Crystal record: TaNbC2 (P2/m)

The starting structure is that of TaC (Fm-3m), with 1/2 of the Ta replaced by Nb in one ordered arrangement.

VASP relaxed the cell in r2SCAN, with PBE PAW potentials (C, Nb_sv, Ta_pv), a 520 eV cutoff, Gaussian smearing of 0.1 eV. A copy was also relaxed with PBEsol (VASP) and the machine-learned potential PET-MAD-S 1.6.

Computing times, on virtual CPUs of a shared Intel Xeon server
Method | k-points | One run
r2SCAN (VASP) | 6×10×4 | not given
r2SCAN (GPAW) | 6×10×4 | 3.8 min on 8 CPUs
PBEsol (VASP) | 6×10×4 | not given
SCAN (VASP) | 6×10×4 | not given
PET-MAD-S 1.6 | n/a | under 1 s on 1 CPU
One run is the wall time to compute the 12-atom cell from scratch, at fixed geometry with those k-points, plus any analysis of its bands, orbitals and charges, which differs between methods.

The formation energy's elemental references include diamond-cubic C. The density of states is a broadened average over interpolated bands, and can be 20% or more from the value at the Fermi level itself. The k-mesh alone can make changes of about 3% in the density of states, so its trend here is hardly resolved.

The crystal is monoclinic (P2/m). Its primitive cell in POSCAR format:
TaNbC2
1.0
-5.4907 0 -0.0008
0 -3.1611 0
0.0012 0 7.745
C Nb Ta
6 3 3
Direct
0.3379 0 0.1661
0 0 0.5
0.6621 0 0.8339
0.8285 0.5 0.1674
0.5 0.5 0.5
0.1715 0.5 0.8326
0 0 0
0.1634 0.5 0.3304
0.8366 0.5 0.6696
0.669 0 0.3358
0.331 0 0.6642
0.5 0.5 0

Formation energy (eV/atom): r2SCAN gives −0.719, PBEsol gives −0.661, PET-MAD-S 1.6 gives −0.722
Volume per atom (Å³): r2SCAN gives 11.20, PBEsol gives 10.99, PET-MAD-S 1.6 gives 11.21
Bulk modulus (GPa): PET-MAD-S 1.6 gives 233
Density of states within 0.4 eV of E_F (states/eV per atom): r2SCAN gives 0.32, PBEsol gives 0.33

It has no band gap in r2SCAN, and the states at the Fermi level are mainly Nb d and Ta d.

A sample of this composition has been made, with a cell that fits Fm-3m (Demirskyi et al., 2022).

At 0 K, PET-MAD-S 1.6 finds it unstable, with imaginary vibration in a supercell of 48 atoms (down to 54i cm⁻¹).